Relaxed structures: Nb3MoCo8

One point defect at a time was put into Nb3MoCo8: Co vacancy (site 2 of 6); Nb-on-Co antisite (site 6 of 6). The perfect cell has 36 atoms. Its lattice was held, and the atoms relaxed.

Nb3MoCo8 (Cm), relaxed in PBEsol:
{"group": "Cm", "cell": {"a": 8.111, "b": 4.681, "c": 8.115, "beta": 109.48}, "sites": [["Co", "2a", 0.1895, 0.5, 0.0644], ["Co", "2a", 0.1898, 0, 0.5654], ["Co", "2a", 0.437, 0, 0.8174], ["Co", "2a", 0.4391, 0.5, 0.3135], ["Co", "4b", 0.1861, 0.2476, 0.3117], ["Co", "4b", 0.1884, 0.2478, 0.8152], ["Mo", "2a", 0.3678, 0.5, 0.6032], ["Nb", "2a", 0.0062, 0.5, 0.5183], ["Nb", "2a", 0.3781, 0, 0.134], ["Nb", "2a", 0.4933, 0.5, 0.98]]}

A neutral Co vacancy (site 2 of 6) in Nb3MoCo8 (Cm), 36-atom cell, relaxed in PBEsol:
35
Lattice="-7.023 -4.0537 0.0008 -0.0009 8.1089 0.0008 2.3426 -1.3525 -7.6513" pbc="T T T"
Co -4.623 0.007 -7.161
Co -2.317 4.001 -7.161
Co 0.057 -0.033 -7.111
Nb -2.385 1.377 -6.668
Nb -4.683 -2.696 -6.626
Nb -0.006 5.404 -6.626
Co -2.354 -2.687 -5.292
Co -4.79 1.456 -5.294
Co -3.656 3.42 -5.294
Co 1.15 3.382 -5.292
Co -1.081 -0.707 -5.25
Co -3.463 -0.578 -5.225
Co 0.072 1.289 -5.25
Co -1.231 3.288 -5.225
Nb -4.673 -2.541 -3.685
Nb -2.207 1.274 -3.682
Nb -0.136 5.317 -3.685
Co -4.646 2.682 -3.372
Co -2.297 -1.373 -3.318
Co 0.041 2.676 -3.318
Mo 0.128 -0.074 -2.986
Mo -4.694 0.176 -3.012
Mo -2.499 3.977 -3.012
Co -5.866 -2.021 -1.384
Co -3.494 -2.023 -1.408
Co -2.36 -0.011 -1.424
Co -5.852 2.028 -1.447
Co -3.513 2.028 -1.362
Co -1.17 2.05 -1.424
Co 0.005 4.038 -1.408
Co -4.682 4.054 -1.447
Co -1.182 6.091 -1.384
Nb -0.033 0.019 -0.192
Nb -4.693 -0.039 -0.138
Nb -2.313 4.084 -0.138

A neutral Nb-on-Co antisite (site 6 of 6) in Nb3MoCo8 (Cm), 36-atom cell, relaxed in PBEsol:
36
Lattice="-7.023 -4.0537 0.0008 -0.0009 8.1089 0.0008 2.3426 -1.3525 -7.6513" pbc="T T T"
Co -4.743 -0.108 -7.161
Co 0.015 -0.009 -7.161
Co -2.278 4.162 -7.161
Nb -4.684 -2.725 -6.636
Nb -2.354 1.359 -6.609
Nb 0.018 5.418 -6.636
Co -3.502 -0.681 -5.27
Co -1.18 -0.683 -5.278
Co 1.162 -0.671 -5.294
Co -4.678 1.338 -5.342
Co 0.002 1.363 -5.278
Co -3.498 3.382 -5.342
Co -1.161 3.374 -5.27
Co -2.343 -2.694 -5.242
Co 1.161 3.376 -5.242
Nb -4.677 -2.576 -3.702
Nb -2.233 1.289 -3.685
Nb -0.107 5.338 -3.702
Co -2.329 -1.339 -3.332
Nb -4.679 2.701 -3.326
Co -0.005 2.687 -3.332
Mo -4.686 -0.064 -3.011
Mo -0.054 0.031 -3.027
Mo -2.288 4.09 -3.011
Co -5.86 -2.014 -1.405
Co -3.505 -2.018 -1.441
Co -2.339 -0.012 -1.409
Co -1.159 2.031 -1.409
Co -0.005 4.045 -1.441
Co -1.186 6.081 -1.405
Co -5.871 2.024 -1.32
Co -3.502 2.022 -1.345
Co -4.689 4.073 -1.32
Nb -4.684 0.014 -0.134
Nb 0.008 -0.005 -0.146
Nb -2.354 4.049 -0.134
